Relaxed structures: Ga8P3As5

A uniaxial stress strained Ga8P3As5 along [100]. Positive strain is tensile. Indices refer to the conventional cell of the ordered crystal (P2). On the cubic axes of the simpler crystal in which P and As aren't told apart, [100] is of the type <110>. The atoms and the rest of the lattice relaxed, so that the only stress is the imposed one.

Ga8P3As5 (P2), -0.75% uniaxial strain along [100], relaxed in r2SCAN (VASP):
{"group": "P2", "cell": {"a": 7.84, "b": 5.599, "c": 8.812, "beta": 116.36}, "sites": [["As", "1c", 0.5, 0.7507, 0], ["As", "2e", 0.245, 0.7507, 0.5001], ["As", "2e", 0.3719, 0.251, 0.2482], ["Ga", "1b", 0, 0.4822, 0.5], ["Ga", "1d", 0.5, 0.5048, 0.5], ["Ga", "2e", 0.1168, 0.9961, 0.2441], ["Ga", "2e", 0.242, 0.5013, 0.995], ["Ga", "2e", 0.3698, 0.0074, 0.751], ["P", "1a", 0, 0.7498, 0], ["P", "2e", 0.1232, 0.2499, 0.7517]]}

Ga8P3As5 (P2), -0.75% uniaxial strain along [100], relaxed in PBEsol (VASP):
{"group": "P2", "cell": {"a": 7.827, "b": 5.591, "c": 8.797, "beta": 116.36}, "sites": [["As", "1c", 0.5, 0.7505, 0], ["As", "2e", 0.2446, 0.7507, 0.5003], ["As", "2e", 0.3716, 0.251, 0.2483], ["Ga", "1b", 0, 0.4807, 0.5], ["Ga", "1d", 0.5, 0.5055, 0.5], ["Ga", "2e", 0.1163, 0.9956, 0.244], ["Ga", "2e", 0.2415, 0.5013, 0.9948], ["Ga", "2e", 0.3696, 0.008, 0.7511], ["P", "1a", 0, 0.7499, 0], ["P", "2e", 0.1231, 0.25, 0.752]]}

Ga8P3As5 (P2), -1.5% uniaxial strain along [100], relaxed in r2SCAN (VASP):
{"group": "P2", "cell": {"a": 7.78, "b": 5.617, "c": 8.8, "beta": 116.18}, "sites": [["As", "1c", 0.5, 0.7514, 0], ["As", "2e", 0.2449, 0.7512, 0.5], ["As", "2e", 0.3721, 0.2515, 0.2483], ["Ga", "1b", 0, 0.4817, 0.5], ["Ga", "1d", 0.5, 0.5043, 0.5], ["Ga", "2e", 0.117, 0.9956, 0.244], ["Ga", "2e", 0.2422, 0.5007, 0.995], ["Ga", "2e", 0.3694, 0.0068, 0.7508], ["P", "1a", 0, 0.7501, 0], ["P", "2e", 0.123, 0.2504, 0.7517]]}

Ga8P3As5 (P2), -1.5% uniaxial strain along [100], relaxed in PBEsol (VASP):
{"group": "P2", "cell": {"a": 7.768, "b": 5.609, "c": 8.785, "beta": 116.19}, "sites": [["As", "1c", 0.5, 0.7512, 0], ["As", "2e", 0.2444, 0.7513, 0.5003], ["As", "2e", 0.3716, 0.2516, 0.2484], ["Ga", "1b", 0, 0.48, 0.5], ["Ga", "1d", 0.5, 0.5051, 0.5], ["Ga", "2e", 0.1164, 0.995, 0.2439], ["Ga", "2e", 0.2416, 0.5008, 0.9948], ["Ga", "2e", 0.3696, 0.0076, 0.7511], ["P", "1a", 0, 0.7503, 0], ["P", "2e", 0.123, 0.2504, 0.752]]}

Ga8P3As5 (P2), -2.25% uniaxial strain along [100], relaxed in r2SCAN (VASP):
{"group": "P2", "cell": {"a": 7.721, "b": 5.634, "c": 8.788, "beta": 116.0}, "sites": [["As", "1c", 0.5, 0.7521, 0], ["As", "2e", 0.2448, 0.7518, 0.5], ["As", "2e", 0.3721, 0.2521, 0.2482], ["Ga", "1b", 0, 0.4812, 0.5], ["Ga", "1d", 0.5, 0.5038, 0.5], ["Ga", "2e", 0.1171, 0.995, 0.2439], ["Ga", "2e", 0.2422, 0.5002, 0.9948], ["Ga", "2e", 0.3694, 0.0063, 0.7508], ["P", "1a", 0, 0.7504, 0], ["P", "2e", 0.1229, 0.2508, 0.7517]]}

Ga8P3As5 (P2), -2.25% uniaxial strain along [100], relaxed in PBEsol (VASP):
{"group": "P2", "cell": {"a": 7.708, "b": 5.627, "c": 8.774, "beta": 116.01}, "sites": [["As", "1c", 0.5, 0.7518, 0], ["As", "2e", 0.2443, 0.7519, 0.5003], ["As", "2e", 0.3715, 0.2523, 0.2484], ["Ga", "1b", 0, 0.4794, 0.5], ["Ga", "1d", 0.5, 0.5046, 0.5], ["Ga", "2e", 0.1164, 0.9944, 0.2439], ["Ga", "2e", 0.2416, 0.5002, 0.9947], ["Ga", "2e", 0.3696, 0.0071, 0.7511], ["P", "1a", 0, 0.7507, 0], ["P", "2e", 0.1229, 0.2509, 0.752]]}

Ga8P3As5 (P2), -2.25% uniaxial strain along [100], other dimensions held, relaxed in r2SCAN (VASP):
{"group": "P2", "cell": {"a": 7.721, "b": 5.582, "c": 8.786, "beta": 116.02}, "sites": [["As", "1c", 0.5, 0.752, 0], ["As", "2e", 0.2448, 0.7518, 0.5], ["As", "2e", 0.372, 0.2521, 0.2483], ["Ga", "1b", 0, 0.4807, 0.5], ["Ga", "1d", 0.5, 0.5038, 0.5], ["Ga", "2e", 0.117, 0.9949, 0.244], ["Ga", "2e", 0.2421, 0.5002, 0.9949], ["Ga", "2e", 0.3695, 0.0065, 0.7508], ["P", "1a", 0, 0.7505, 0], ["P", "2e", 0.1229, 0.2509, 0.7518]]}

Ga8P3As5 (P2), -2.25% uniaxial strain along [100], other dimensions held, relaxed in PBEsol (VASP):
{"group": "P2", "cell": {"a": 7.708, "b": 5.573, "c": 8.77, "beta": 116.02}, "sites": [["As", "1c", 0.5, 0.7517, 0], ["As", "2e", 0.2443, 0.752, 0.5003], ["As", "2e", 0.3715, 0.2522, 0.2484], ["Ga", "1b", 0, 0.4793, 0.5], ["Ga", "1d", 0.5, 0.5046, 0.5], ["Ga", "2e", 0.1163, 0.9944, 0.2439], ["Ga", "2e", 0.2415, 0.5002, 0.9947], ["Ga", "2e", 0.3696, 0.0071, 0.7511], ["P", "1a", 0, 0.7508, 0], ["P", "2e", 0.123, 0.251, 0.752]]}
